Relaxed structures: Na3Ba3As2Bi

The outermost plane of Ba on both faces of a (10-10) film of Na3Ba3As2Bi was replaced by Ca or Sr. The film has 9 atoms in its cell. They relaxed, at the in-plane lattice that an earlier step gave it.

A (10-10) film of Na3Ba3As2Bi, about 7 Å thick (on the ordered crystal's own axes), relaxed in PBEsol:
9
Lattice="4.8533 0 0 0 8.1716 0 0 0 19.097" pbc="T T F"
Ba 2.427 6.287 6.553
As 0 8.014 7.33
Na 0 2.758 7.749
Ba 2.427 0.618 9.548
Bi 2.427 4.146 9.548
Na 0 6.062 9.548
Na 0 2.758 11.348
As 0 8.014 11.767
Ba 2.427 6.287 12.544

A (10-10) film of Na3Ba3As2Bi, about 7 Å thick (on the ordered crystal's own axes), with Ca for the outermost Ba, relaxed in PBEsol:
9
Lattice="4.8533 0 0 0 8.1716 0 0 0 18.9921" pbc="T T F"
Ca 2.427 6.441 6.867
As 0 7.896 7.283
Na 0 2.737 7.612
Ba 2.427 0.645 9.496
Bi 2.427 4.14 9.496
Na 0 6.01 9.496
Na 0 2.737 11.38
As 0 7.896 11.709
Ca 2.427 6.441 12.125

A (10-10) film of Na3Ba3As2Bi, about 7 Å thick (on the ordered crystal's own axes), with Sr for the outermost Ba, relaxed in PBEsol:
9
Lattice="4.8533 0 0 0 8.1716 0 0 0 18.9921" pbc="T T F"
Sr 2.427 6.357 6.685
As 0 7.969 7.279
Na 0 2.742 7.658
Ba 2.427 0.626 9.496
Bi 2.427 4.137 9.496
Na 0 6.044 9.496
Na 0 2.742 11.334
As 0 7.969 11.713
Sr 2.427 6.357 12.308
